Crystal record: Hf2PbSiO8 (Cmm2)

Hf2PbSiO8 was modelled from Hf2SnSiO8 (Cmm2; itself made from SnO2 by substitution) by replacing Sn by Pb.

Method
Our DFT code relaxed the cell in r2SCAN, with our DFT code's soft PAW datasets, plane waves to 500 eV, Gaussian smearing of 0.02 eV. That geometry also served for the hybrid HSE06 (VASP).

Computing times, on virtual CPUs of a shared AMD EPYC server
Method | k-points | One run
r2SCAN (our DFT code) | 5×5×4 | 63 s on 1 CPU
mBJ (VASP) | 5×5×4 | not given
r2SCAN50 (our DFT code) | 3×3×2 | 95 s on 1 CPU
HSE06 (VASP) | 3×3×2 | not given
One run is the wall time to compute the 12-atom cell from scratch, at fixed geometry with those k-points, plus any analysis of its bands, orbitals and charges, which differs between methods.

Spin-orbit coupling is left out of the properties listed below, though the crystal holds Pb. For the thermal conductivity, force constants were fitted to randomly displaced supercells, with k-meshes of their own, for the phonons' Boltzmann equation with three-phonon, four-phonon and isotope scattering. The crystal is perfect, ordered and at its 0 K volume, and conduction and scattering by electrons are left out. With r2SCAN or PBEsol, half of about 90 measured crystals came within a fifth and nine in ten within a factor of 2, not counting the softest and most anharmonic, for which no value is given. Heat that tunnels between modes is added, by Wigner's formula. A random alloy can conduct several times less than an ordered one, and tens of times less if its masses differ widely. A learned potential lacks long-range dipole forces, and is typically 10 to 25% from DFT.

Structure
Orthorhombic, Cmm2 (No. 35), with a = 6.641 Å, b = 6.682 Å, c = 6.265 Å
O 4e (0, 0.194, 0.242), 4d (0.315, 0, 0.969), 4e (0, 0.229, 0.764), 4d (0.324, 0, 0.528)
Si 2b (0, 1/2, 0.753)
Pb 2a (0, 0, 0.514)
Hf 2b (0, 1/2, 0.243), 2a (0, 0, 0.985)

Properties
Band gap (eV): r2SCAN gives 1.85, HSE06 gives 2.92
Formation energy (eV/atom): r2SCAN gives −2.720
Volume per atom (Å³): r2SCAN gives 11.58
Mean lattice thermal conductivity at 300 K (W/(m K)): r2SCAN gives 7.83

In r2SCAN the gap is direct; the valence edge is mainly O p; the conduction edge is mainly Pb s and O p. r2SCAN50 typically makes a semiconductor's gap 2.2 eV too wide. The hybrid r2SCAN50 in our DFT code disagrees on the band gap, giving 6.30 eV. The machine-learned potential PET-OMat-S disagrees on the mean lattice thermal conductivity at 300 K, giving 5.18 W/(m K).

Stability
At 0 K, r2SCAN finds no imaginary vibration at the zone centre, though PBEsol in our DFT code finds a vibration that is very soft or unstable.